Relaxed structures: Ba2IrPtIn4

In Ba2IrPtIn4, every Pt atom was replaced by Ru, Pd or Au. Each began in the structure of Ba2IrPtIn4, and the atoms and the lattice relaxed within its symmetry.

Ba2IrPtIn4 (Amm2), relaxed in PBEsol (GPAW):
{"group": "Amm2", "cell": {"a": 8.02, "b": 4.469, "c": 11.422}, "sites": [["Ba", "2a", 0, 0, 0.0013], ["Ba", "2b", 0.5, 0, 0.1093], ["In", "4c", 0.1917, 0, 0.7184], ["In", "4c", 0.3026, 0, 0.392], ["Ir", "2a", 0, 0, 0.2744], ["Pt", "2b", 0.5, 0, 0.833]]}

Ba2IrRuIn4 (Amm2), relaxed in PBEsol (GPAW):
{"group": "Amm2", "cell": {"a": 8.007, "b": 4.384, "c": 11.509}, "sites": [["Ba", "2a", 0, 0, 0.0003], ["Ba", "2b", 0.5, 0, 0.1064], ["In", "4c", 0.1969, 0, 0.719], ["In", "4c", 0.3054, 0, 0.3916], ["Ir", "2a", 0, 0, 0.2724], ["Ru", "2b", 0.5, 0, 0.8384]]}

Ba2IrPdIn4 (Amm2), relaxed in PBEsol (GPAW):
{"group": "Amm2", "cell": {"a": 7.973, "b": 4.493, "c": 11.436}, "sites": [["Ba", "2a", 0, 0, 0.0016], ["Ba", "2b", 0.5, 0, 0.1078], ["In", "4c", 0.1918, 0, 0.7191], ["In", "4c", 0.3032, 0, 0.3919], ["Ir", "2a", 0, 0, 0.2737], ["Pd", "2b", 0.5, 0, 0.8339]]}

Ba2IrAuIn4 (Amm2), relaxed in PBEsol (GPAW):
{"group": "Amm2", "cell": {"a": 8.002, "b": 4.51, "c": 11.694}, "sites": [["Au", "2b", 0.5, 0, 0.8278], ["Ba", "2a", 0, 0, 0.003], ["Ba", "2b", 0.5, 0, 0.1081], ["In", "4c", 0.1865, 0, 0.718], ["In", "4c", 0.2978, 0, 0.3944], ["Ir", "2a", 0, 0, 0.2751]]}
